Relaxed structures: NbRu2Al

Hydrostatic pressure was applied to NbRu2Al. The atoms and the lattice relaxed at each pressure.

NbRu2Al (Fm-3m), relaxed in r2SCAN (VASP):
{"group": "Fm-3m", "cell": {"a": 6.172}, "sites": [["Al", "4a", 0, 0, 0], ["Nb", "4b", 0, 0, 0.5], ["Ru", "8c", 0.25, 0.25, 0.25]]}

NbRu2Al (Fm-3m), at 3 GPa, relaxed in LDA (ABINIT):
{"group": "Fm-3m", "cell": {"a": 6.063}, "sites": [["Al", "4a", 0, 0, 0], ["Nb", "4b", 0, 0, 0.5], ["Ru", "8c", 0.25, 0.25, 0.25]]}

NbRu2Al (Fm-3m), at 6 GPa, relaxed in PBEsol (VASP):
{"group": "Fm-3m", "cell": {"a": 6.077}, "sites": [["Al", "4a", 0, 0, 0], ["Nb", "4b", 0, 0, 0.5], ["Ru", "8c", 0.25, 0.25, 0.25]]}

NbRu2Al (Fm-3m), at 6 GPa, relaxed in LDA (ABINIT):
{"group": "Fm-3m", "cell": {"a": 6.041}, "sites": [["Al", "4a", 0, 0, 0], ["Nb", "4b", 0, 0, 0.5], ["Ru", "8c", 0.25, 0.25, 0.25]]}

NbRu2Al (Fm-3m), at 6 GPa, relaxed in r2SCAN (VASP):
{"group": "Fm-3m", "cell": {"a": 6.125}, "sites": [["Al", "4a", 0, 0, 0], ["Nb", "4b", 0, 0, 0.5], ["Ru", "8c", 0.25, 0.25, 0.25]]}

NbRu2Al (Fm-3m), at 9 GPa, relaxed in PBEsol (VASP):
{"group": "Fm-3m", "cell": {"a": 6.056}, "sites": [["Al", "4a", 0, 0, 0], ["Nb", "4b", 0, 0, 0.5], ["Ru", "8c", 0.25, 0.25, 0.25]]}

NbRu2Al (Fm-3m), at 9 GPa, relaxed in LDA (ABINIT):
{"group": "Fm-3m", "cell": {"a": 6.021}, "sites": [["Al", "4a", 0, 0, 0], ["Nb", "4b", 0, 0, 0.5], ["Ru", "8c", 0.25, 0.25, 0.25]]}

NbRu2Al (Fm-3m), at 9 GPa, relaxed in r2SCAN (VASP):
{"group": "Fm-3m", "cell": {"a": 6.103}, "sites": [["Al", "4a", 0, 0, 0], ["Nb", "4b", 0, 0, 0.5], ["Ru", "8c", 0.25, 0.25, 0.25]]}

NbRu2Al (Fm-3m), at 12 GPa, relaxed in PBEsol (VASP):
{"group": "Fm-3m", "cell": {"a": 6.035}, "sites": [["Al", "4a", 0, 0, 0], ["Nb", "4b", 0, 0, 0.5], ["Ru", "8c", 0.25, 0.25, 0.25]]}

NbRu2Al (Fm-3m), at 12 GPa, relaxed in LDA (ABINIT):
{"group": "Fm-3m", "cell": {"a": 6.001}, "sites": [["Al", "4a", 0, 0, 0], ["Nb", "4b", 0, 0, 0.5], ["Ru", "8c", 0.25, 0.25, 0.25]]}

NbRu2Al (Fm-3m), at 12 GPa, relaxed in r2SCAN (VASP):
{"group": "Fm-3m", "cell": {"a": 6.083}, "sites": [["Al", "4a", 0, 0, 0], ["Nb", "4b", 0, 0, 0.5], ["Ru", "8c", 0.25, 0.25, 0.25]]}
